Relaxed structures: As2Te3

In As2Te3, one As atom in 12 (3-fold site) was replaced by Na, Nb or Rh. All runs used one cell of 30 atoms, in which the atoms and the lattice relaxed.

As2Te3 (C2/m), relaxed in rVV10:
{"group": "C2/m", "cell": {"a": 14.591, "b": 4.133, "c": 10.2, "beta": 96.42}, "sites": [["As", "4i", 0.1157, 0, 0.4373], ["As", "4i", 0.2033, 0.5, 0.1405], ["Te", "4i", 0.0303, 0.5, 0.2828], ["Te", "4i", 0.1252, 0, 0.9646], ["Te", "4i", 0.2197, 0.5, 0.6609]]}

Na substituting for As (3-fold site) in As2Te3 (C2/m), 1 in 12, relaxed in rVV10:
30
Lattice="6.9122 6.3064 -0.2633 -6.9122 6.3064 0.2633 -1.196 0 10.4222" pbc="T T T"
Te 5.202 6.306 0.177
Te -1.673 4.22 0.367
Te -1.673 8.392 0.367
As 2.547 6.306 1.251
As -4.286 4.31 1.801
As -4.286 8.303 1.801
Te 0.01 2.166 2.843
Te -0.034 6.306 2.78
Te 0.01 10.446 2.843
Te 3.529 4.207 3.411
Te 3.529 8.406 3.411
Te -3.354 6.306 3.624
As 0.966 4.204 4.385
As 0.966 8.408 4.385
Na -6.171 6.306 5.231
As 4.606 6.306 5.624
As -2.14 4.179 5.969
As -2.14 8.434 5.969
Te 2.165 6.306 6.732
Te -4.671 4.134 6.962
Te -4.671 8.479 6.962
Te -1.128 2.085 7.456
Te -1.128 10.528 7.456
Te -1.148 6.306 7.565
As 3.078 4.201 8.815
As 3.078 8.412 8.815
As -3.787 6.306 9.105
Te 0.53 4.19 9.943
Te 0.53 8.423 9.943
Te -6.397 6.306 10.343

Nb substituting for As (3-fold site) in As2Te3 (C2/m), 1 in 12, spin-polarized, relaxed in rVV10:
30
Lattice="7.0435 6.1952 -0.1192 -7.0435 6.1952 0.1192 -1.0182 0 10.2321" pbc="T T T"
Te 5.241 6.195 0.29
Te -1.737 4.14 0.376
Te -1.737 8.25 0.376
As 2.564 6.195 1.419
As -4.514 4.278 1.633
As -4.514 8.113 1.633
Te 0.098 6.195 2.968
Te 0.133 1.984 3.091
Te 0.133 10.407 3.091
Te 3.698 4.134 3.32
Te 3.698 8.256 3.32
Te -3.759 6.195 3.654
As 1.28 4.23 4.593
As 1.28 8.16 4.593
Nb -6.327 6.195 5.229
As 4.867 6.195 5.151
As -1.979 4.181 5.621
As -1.979 8.209 5.621
Te -4.566 4.179 6.626
Te 2.232 6.195 6.582
Te -4.566 8.211 6.626
Te -0.906 1.871 6.979
Te -0.906 10.519 6.979
Te -1.019 6.195 7.363
As 3.271 4.122 8.877
As -3.608 6.195 8.924
As 3.271 8.269 8.877
Te 0.713 4.088 9.819
Te 0.713 8.302 9.819
Te -6.351 6.195 10.031

Nb substituting for As (3-fold site) in As2Te3 (C2/m), 1 in 12, spin-polarized, relaxed in r2SCAN+D3(BJ):
30
Lattice="7.014 6.0058 -0.031 -7.014 6.0058 0.031 -0.8898 0 10" pbc="T T T"
Te -1.749 4.028 0.302
Te 5.218 6.006 0.336
Te -1.749 7.984 0.302
As 2.618 6.006 1.454
As -4.467 4.144 1.553
As -4.467 7.867 1.553
Te 0.203 1.964 3.018
Te 0.218 6.006 2.96
Te 0.203 10.048 3.018
Te 3.732 3.998 3.295
Te 3.732 8.014 3.295
Te -3.714 6.006 3.506
As 1.385 4.111 4.556
As 1.385 7.901 4.556
Nb -6.243 6.006 5.017
As 4.916 6.006 5.084
As -1.977 4.052 5.458
As -1.977 7.96 5.458
Te -4.494 4.055 6.463
Te 2.33 6.006 6.469
Te -4.494 7.956 6.463
Te -0.866 1.84 6.787
Te -0.866 10.172 6.787
Te -0.995 6.006 7.146
As -3.513 6.006 8.634
As 3.36 3.993 8.741
As 3.36 8.018 8.741
Te 0.867 3.983 9.654
Te -6.171 6.006 9.741
Te 0.867 8.028 9.654

Rh substituting for As (3-fold site) in As2Te3 (C2/m), 1 in 12, relaxed in rVV10:
30
Lattice="7.199 6.1609 -0.139 -7.199 6.1609 0.139 -1.0655 0 10.1986" pbc="T T T"
Te 5.307 6.161 0.242
Te -1.825 4.073 0.363
Te -1.825 8.249 0.363
As 2.569 6.161 1.372
As -4.44 4.135 1.583
As -4.44 8.187 1.583
Te 0.074 6.161 2.825
Te 0.288 1.85 3.132
Te 0.288 10.472 3.132
Te 3.711 4.122 3.31
Te 3.711 8.2 3.31
Te -3.563 6.161 3.486
As 1.25 4.109 4.465
As 1.25 8.213 4.465
Rh -5.778 6.161 4.878
As 4.962 6.161 5.604
As -2.188 4.117 5.709
As -2.188 8.205 5.709
Te -4.818 4.237 6.558
Te 2.442 6.161 6.596
Te -4.818 8.085 6.558
Te -1.205 2.079 7.3
Te -1.135 6.161 7.263
Te -1.205 10.243 7.3
As 3.277 4.159 8.771
As 3.277 8.163 8.771
As -3.87 6.161 8.858
Te 0.678 4.099 9.779
Te 0.678 8.223 9.779
Te -6.442 6.161 9.913

Rh substituting for As (3-fold site) in As2Te3 (C2/m), 1 in 12, relaxed in r2SCAN+D3(BJ):
30
Lattice="7.2311 5.9839 -0.0216 -7.2311 5.9839 0.0216 -0.9086 0 9.9552" pbc="T T T"
Te -1.871 3.968 0.292
Te 5.295 5.984 0.273
Te -1.871 8 0.292
As 2.637 5.984 1.4
As -4.42 4.022 1.488
As -4.42 7.946 1.488
Te 0.219 5.984 2.809
Te 0.405 1.805 3.121
Te 0.405 10.163 3.121
Te 3.758 4.005 3.267
Te -3.533 5.984 3.339
Te 3.758 7.963 3.267
As 1.364 3.995 4.402
As 1.364 7.973 4.402
Rh -5.676 5.984 4.725
As -2.149 4.001 5.517
As 5.007 5.984 5.546
As -2.149 7.967 5.517
Te -4.702 4.106 6.358
Te -4.702 7.862 6.358
Te 2.572 5.984 6.538
Te -1.102 5.984 7.031
Te -1.163 2.015 7.066
Te -1.163 9.952 7.066
As 3.404 4.037 8.616
As -3.774 5.984 8.575
As 3.404 7.93 8.616
Te 0.876 3.981 9.606
Te -6.277 5.984 9.627
Te 0.876 7.986 9.606
